Relaxed structures: InSeO3F

Films of InSeO3F were cut with (001), (010) or (100) faces. Each has the bulk's composition, and bare surfaces. Indices refer to the conventional cell of the ordered crystal (P-1). The in-plane lattice was held at the bulk's, and all atoms relaxed.

The (001) surface of InSeO3F (P-1), 13.0 Å film, relaxed in PBEsol (GPAW):
24
Lattice="4.1716 0.0016 0 -0.6594 6.2137 0 0 0 25.0166" pbc="T T F"
O -0.045 0.872 6.457
Se 0.748 2.186 7.24
F 1.584 5.126 7.396
O 3.627 3.272 7.598
In -0.494 5.415 7.778
O 0.962 1.21 8.699
O 3.225 5.481 9.86
O 0.703 3.483 10.599
In 0.676 1.318 10.809
F 2.767 1.626 11.038
Se 3.582 4.42 11.178
O 0.3 5.7 11.989
O 0.638 1.802 13.027
Se 1.528 3.084 13.839
F 2.343 5.878 13.979
In 0.263 6.184 14.208
O 0.235 4.019 14.418
O 1.885 2.023 15.157
O 0.636 0.079 16.318
In 1.432 2.087 17.238
O 1.483 4.232 17.418
F 3.526 2.378 17.621
Se 0.191 5.316 17.776
O 1.643 0.417 18.56

The (010) surface of InSeO3F (P-1), 12.4 Å film, relaxed in PBEsol (GPAW):
24
Lattice="6.5804 -0.0139 0 -0.5134 4.1399 0 0 0 23.6841" pbc="T T F"
O 2.588 0.202 6.223
O 0.032 0.681 6.344
F 4.404 2.439 6.432
In 4.582 0.36 6.742
Se 0.745 4.026 7.277
O 1.492 1.071 8.514
O 4.626 0.174 8.819
Se 5.091 1.502 9.815
In 1.784 0.926 10.604
F 1.247 2.978 10.554
O 3.738 1.684 10.801
O 6.158 0.634 10.923
O 1.472 0.811 12.761
O 3.379 3.901 12.883
In 5.846 0.519 13.08
F 5.869 2.607 13.13
Se 2.025 4.083 13.869
O 3.003 1.272 14.865
O 6.138 0.374 15.17
Se 6.371 1.559 16.407
In 3.048 1.086 16.942
O 1.017 0.778 17.34
F 2.712 3.146 17.252
O 5.042 1.244 17.461

The (100) surface of InSeO3F (P-1), 8.2 Å film, relaxed in PBEsol (GPAW):
24
Lattice="6.2486 -0.0067 0 -0.5627 6.5563 0 0 0 20.8501" pbc="T T F"
F 4.614 5.234 6.489
Se 2.169 5.667 7.398
O 1.002 4.365 7.697
O 1.476 0.246 7.893
O 3.182 2.641 8.051
O 5.516 1.311 8.176
In 5.347 5.546 8.319
In 1.11 2.379 8.449
O 3.159 5.689 8.772
Se 4.355 2.16 9.192
O 5.399 3.536 9.316
F 5.502 6.14 10.379
F 1.507 2.04 10.471
O 1.61 4.644 11.534
Se 2.654 6.02 11.658
O 3.85 2.491 12.078
In -0.349 5.807 12.401
In 1.662 2.633 12.531
O 2.055 0.312 12.674
O 3.827 5.538 12.799
O 6.095 1.377 12.957
O -0.242 3.821 13.153
Se 4.84 2.512 13.452
F 2.395 2.945 14.362
